Relaxed structures: OsAlO4

In OsAlO4, a fraction x of the Al atoms was replaced by In. Every composition used one cell of 12 atoms with 2 of these sites, and the atoms and the lattice relaxed.

Os2AlInO8 (P-1), spin-polarized, relaxed in PBEsol (VASP) (doubtful):
{"group": "P-1", "cell": {"a": 4.592, "b": 5.505, "c": 5.516, "alpha": 111.5, "beta": 90.04, "gamma": 90.24}, "sites": [["Al", "1a", 0, 0, 0], ["In", "1e", 0.5, 0.5, 0], ["O", "2i", 0.1603, 0.3383, 0.1469], ["O", "2i", 0.2063, 0.8463, 0.6592], ["O", "2i", 0.2922, 0.8763, 0.1713], ["O", "2i", 0.2926, 0.3292, 0.621], ["Os", "1f", 0.5, 0, 0.5], ["Os", "1g", 0, 0.5, 0.5]]}
